Relaxed structures: La5As4Sb

Biaxial strain was applied to La5As4Sb in the (001) plane. Positive strain is tensile. The atoms and the rest of the lattice relaxed, so that the only stress is the imposed one.

La5As4Sb (I4/mmm), relaxed in SG4 (VASP):
{"group": "I4/mmm", "cell": {"a": 4.365, "c": 30.812}, "sites": [["As", "4e", 0, 0, 0.1009], ["As", "4e", 0, 0, 0.2988], ["La", "2a", 0, 0, 0], ["La", "4e", 0, 0, 0.2004], ["La", "4e", 0, 0, 0.3964], ["Sb", "2b", 0, 0, 0.5]]}

La5As4Sb (I4/mmm), -0.75% biaxial strain in the (001) plane, relaxed in r2SCAN (VASP):
{"group": "I4/mmm", "cell": {"a": 4.406, "c": 31.403}, "sites": [["As", "4e", 0, 0, 0.1014], ["As", "4e", 0, 0, 0.2989], ["La", "2a", 0, 0, 0], ["La", "4e", 0, 0, 0.2005], ["La", "4e", 0, 0, 0.3963], ["Sb", "2b", 0, 0, 0.5]]}

La5As4Sb (I4/mmm), -0.75% biaxial strain in the (001) plane, relaxed in PBEsol (VASP):
{"group": "I4/mmm", "cell": {"a": 4.341, "c": 30.933}, "sites": [["As", "4e", 0, 0, 0.1009], ["As", "4e", 0, 0, 0.2989], ["La", "2a", 0, 0, 0], ["La", "4e", 0, 0, 0.2004], ["La", "4e", 0, 0, 0.3964], ["Sb", "2b", 0, 0, 0.5]]}

La5As4Sb (I4/mmm), -0.75% biaxial strain in the (001) plane, relaxed in SG4 (VASP):
{"group": "I4/mmm", "cell": {"a": 4.333, "c": 30.865}, "sites": [["As", "4e", 0, 0, 0.1008], ["As", "4e", 0, 0, 0.2988], ["La", "2a", 0, 0, 0], ["La", "4e", 0, 0, 0.2004], ["La", "4e", 0, 0, 0.3965], ["Sb", "2b", 0, 0, 0.5]]}

La5As4Sb (I4/mmm), +0.75% biaxial strain in the (001) plane, relaxed in r2SCAN (VASP):
{"group": "I4/mmm", "cell": {"a": 4.473, "c": 31.259}, "sites": [["As", "4e", 0, 0, 0.1015], ["As", "4e", 0, 0, 0.2988], ["La", "2a", 0, 0, 0], ["La", "4e", 0, 0, 0.2004], ["La", "4e", 0, 0, 0.3963], ["Sb", "2b", 0, 0, 0.5]]}

La5As4Sb (I4/mmm), +0.75% biaxial strain in the (001) plane, relaxed in PBEsol (VASP):
{"group": "I4/mmm", "cell": {"a": 4.407, "c": 30.82}, "sites": [["As", "4e", 0, 0, 0.101], ["As", "4e", 0, 0, 0.2988], ["La", "2a", 0, 0, 0], ["La", "4e", 0, 0, 0.2004], ["La", "4e", 0, 0, 0.3963], ["Sb", "2b", 0, 0, 0.5]]}

La5As4Sb (I4/mmm), +0.75% biaxial strain in the (001) plane, relaxed in SG4 (VASP):
{"group": "I4/mmm", "cell": {"a": 4.398, "c": 30.759}, "sites": [["As", "4e", 0, 0, 0.1009], ["As", "4e", 0, 0, 0.2988], ["La", "2a", 0, 0, 0], ["La", "4e", 0, 0, 0.2003], ["La", "4e", 0, 0, 0.3964], ["Sb", "2b", 0, 0, 0.5]]}

La5As4Sb (I4/mmm), +1.5% biaxial strain in the (001) plane, relaxed in r2SCAN (VASP):
{"group": "I4/mmm", "cell": {"a": 4.506, "c": 31.188}, "sites": [["As", "4e", 0, 0, 0.1015], ["As", "4e", 0, 0, 0.2988], ["La", "2a", 0, 0, 0], ["La", "4e", 0, 0, 0.2004], ["La", "4e", 0, 0, 0.3962], ["Sb", "2b", 0, 0, 0.5]]}

La5As4Sb (I4/mmm), +1.5% biaxial strain in the (001) plane, relaxed in PBEsol (VASP):
{"group": "I4/mmm", "cell": {"a": 4.44, "c": 30.764}, "sites": [["As", "4e", 0, 0, 0.101], ["As", "4e", 0, 0, 0.2988], ["La", "2a", 0, 0, 0], ["La", "4e", 0, 0, 0.2003], ["La", "4e", 0, 0, 0.3963], ["Sb", "2b", 0, 0, 0.5]]}

La5As4Sb (I4/mmm), +1.5% biaxial strain in the (001) plane, relaxed in SG4 (VASP):
{"group": "I4/mmm", "cell": {"a": 4.431, "c": 30.707}, "sites": [["As", "4e", 0, 0, 0.1009], ["As", "4e", 0, 0, 0.2988], ["La", "2a", 0, 0, 0], ["La", "4e", 0, 0, 0.2003], ["La", "4e", 0, 0, 0.3963], ["Sb", "2b", 0, 0, 0.5]]}

La5As4Sb (I4/mmm), +1.5% biaxial strain in the (001) plane, other dimensions held, relaxed in r2SCAN (VASP):
{"group": "I4/mmm", "cell": {"a": 4.506, "c": 31.331}, "sites": [["As", "4e", 0, 0, 0.1016], ["As", "4e", 0, 0, 0.2988], ["La", "2a", 0, 0, 0], ["La", "4e", 0, 0, 0.2004], ["La", "4e", 0, 0, 0.3962], ["Sb", "2b", 0, 0, 0.5]]}

La5As4Sb (I4/mmm), +1.5% biaxial strain in the (001) plane, other dimensions held, relaxed in PBEsol (VASP):
{"group": "I4/mmm", "cell": {"a": 4.44, "c": 30.877}, "sites": [["As", "4e", 0, 0, 0.1011], ["As", "4e", 0, 0, 0.2988], ["La", "2a", 0, 0, 0], ["La", "4e", 0, 0, 0.2004], ["La", "4e", 0, 0, 0.3963], ["Sb", "2b", 0, 0, 0.5]]}

La5As4Sb (I4/mmm), +1.5% biaxial strain in the (001) plane, other dimensions held, relaxed in SG4 (VASP):
{"group": "I4/mmm", "cell": {"a": 4.431, "c": 30.812}, "sites": [["As", "4e", 0, 0, 0.101], ["As", "4e", 0, 0, 0.2988], ["La", "2a", 0, 0, 0], ["La", "4e", 0, 0, 0.2003], ["La", "4e", 0, 0, 0.3963], ["Sb", "2b", 0, 0, 0.5]]}
